Computed properties of Sc3CuAg2Se6 (P-31m)

This crystal was derived from ScCuSe2 (P-3m1) by replacing 66.7% of the Cu by Ag in an ordered pattern.

We optimised the atoms and lattice with plane-wave r2SCAN in VASP, keeping the symmetry. We then ran the hybrid HSE06 (VASP) on the result. For comparison we relaxed it with PBEsol (GPAW).

Computing times, on virtual CPUs of a shared Intel Xeon server
Method | k-points | One run
r2SCAN (VASP) | 4×5×5 | not given
PBEsol (GPAW) | 4×5×5 | 5.6 min on 2 CPUs
mBJ (VASP) | 4×5×5 | not given
HSE06 (VASP) | 2×3×3 | not given
One run is the wall time to compute the 12-atom cell from scratch, at fixed geometry with those k-points, plus any analysis of its bands, orbitals and charges, which differs between methods.

A machine-learned potential finds that this structure, once disturbed, distorts and gains at least 25 meV per atom.

The crystal is trigonal (P-31m). Its primitive cell in extended XYZ format, in Å:
12
Lattice="0 0 -6.4499 5.8207 3.3606 0 0 -6.7211 0" pbc="T T T"
Sc 0 0 -3.225
Sc 1.94 -3.361 -3.225
Sc 3.88 0 -3.225
Ag 0 0 0
Ag 1.94 -3.361 0
Cu 3.88 0 0
Se 5.782 -1.098 -4.78
Se 1.979 -1.098 -4.78
Se 3.88 2.195 -4.78
Se 1.979 1.098 -1.67
Se 3.88 -2.195 -1.67
Se 5.782 1.098 -1.67

Property | Method and value
Band gap (eV) | r2SCAN gives 0.76, HSE06 gives 1.37, PBEsol gives 0.23
Formation energy (eV/atom) | r2SCAN gives −1.250, PBEsol gives −1.079
Volume per atom (Å³) | r2SCAN gives 21.03, PBEsol gives 20.07
Bulk modulus (GPa) | r2SCAN gives 72, PBEsol gives 79

In r2SCAN the gap is indirect; the valence edge is mainly Se p and Cu d; the conduction edge is mainly Sc d.

At 0 K, PBEsol finds no imaginary vibration at the zone centre, though the machine-learned potential MACE-MPA-0 finds it unstable, with imaginary vibration at the zone centre (down to 51i cm⁻¹).